Relaxed structures: VW2

Biaxial strain was applied to VW2 in the (001) plane. Positive strain is tensile. Indices refer to the conventional cell of the ordered crystal (Fmmm). On the cubic axes of the simpler crystal in which V and W aren't told apart, (001) is of the type {110}. The atoms and the rest of the lattice relaxed, so that the only stress is the imposed one.

VW2 (Fmmm), -1.6% biaxial strain in the (001) plane, relaxed in PBEsol (ABINIT):
{"group": "Fmmm", "cell": {"a": 3.049, "b": 4.358, "c": 13.183}, "sites": [["V", "4b", 0, 0, 0.5], ["W", "8i", 0, 0, 0.1636]]}

VW2 (Fmmm), -0.8% biaxial strain in the (001) plane, relaxed in PBEsol (ABINIT):
{"group": "Fmmm", "cell": {"a": 3.074, "b": 4.393, "c": 13.08}, "sites": [["V", "4b", 0, 0, 0.5], ["W", "8i", 0, 0, 0.1636]]}

VW2 (Fmmm), +0.8% biaxial strain in the (001) plane, relaxed in PBEsol (ABINIT):
{"group": "Fmmm", "cell": {"a": 3.124, "b": 4.464, "c": 12.892}, "sites": [["V", "4b", 0, 0, 0.5], ["W", "8i", 0, 0, 0.1636]]}

VW2 (Fmmm), +1.6% biaxial strain in the (001) plane, relaxed in PBEsol (ABINIT):
{"group": "Fmmm", "cell": {"a": 3.149, "b": 4.5, "c": 12.8}, "sites": [["V", "4b", 0, 0, 0.5], ["W", "8i", 0, 0, 0.1636]]}

VW2 (Fmmm), +1.6% biaxial strain in the (001) plane, other dimensions held, relaxed in PBEsol (ABINIT):
{"group": "Fmmm", "cell": {"a": 3.149, "b": 4.5, "c": 12.984}, "sites": [["V", "4b", 0, 0, 0.5], ["W", "8i", 0, 0, 0.1638]]}
